Relaxed structures: Pt2GeSi

Biaxial strain was applied to Pt2GeSi in the (010) plane. Positive strain is tensile. Indices refer to the conventional cell of the ordered crystal (Pmn21). The atoms and the rest of the lattice relaxed, so that the only stress is the imposed one.

Pt2GeSi (Pmn21), -1% biaxial strain in the (010) plane, relaxed in PBEsol:
{"group": "Pmn2_1", "cell": {"a": 3.59, "b": 5.781, "c": 5.941}, "sites": [["Ge", "2a", 0, 0.4357, 0.084], ["Pt", "2a", 0, 0.239, 0.692], ["Pt", "2a", 0, 0.7635, 0.8083], ["Si", "2a", 0, 0.9309, 0.4156]]}

Pt2GeSi (Pmn21), +1% biaxial strain in the (010) plane, relaxed in PBEsol:
{"group": "Pmn2_1", "cell": {"a": 3.663, "b": 5.647, "c": 6.061}, "sites": [["Ge", "2a", 0, 0.4326, 0.0855], ["Pt", "2a", 0, 0.2392, 0.6923], ["Pt", "2a", 0, 0.7587, 0.8089], ["Si", "2a", 0, 0.9333, 0.4132]]}

Pt2GeSi (Pmn21), +2% biaxial strain in the (010) plane, relaxed in PBEsol:
{"group": "Pmn2_1", "cell": {"a": 3.699, "b": 5.582, "c": 6.121}, "sites": [["Ge", "2a", 0, 0.4314, 0.0865], ["Pt", "2a", 0, 0.239, 0.6926], ["Pt", "2a", 0, 0.7564, 0.8093], ["Si", "2a", 0, 0.9352, 0.4116]]}

Pt2GeSi (Pmn21), +2% biaxial strain in the (010) plane, other dimensions held, relaxed in PBEsol:
{"group": "Pmn2_1", "cell": {"a": 3.699, "b": 5.71, "c": 6.121}, "sites": [["Ge", "2a", 0, 0.4348, 0.0858], ["Pt", "2a", 0, 0.2351, 0.6939], ["Pt", "2a", 0, 0.7557, 0.8076], ["Si", "2a", 0, 0.9358, 0.4128]]}
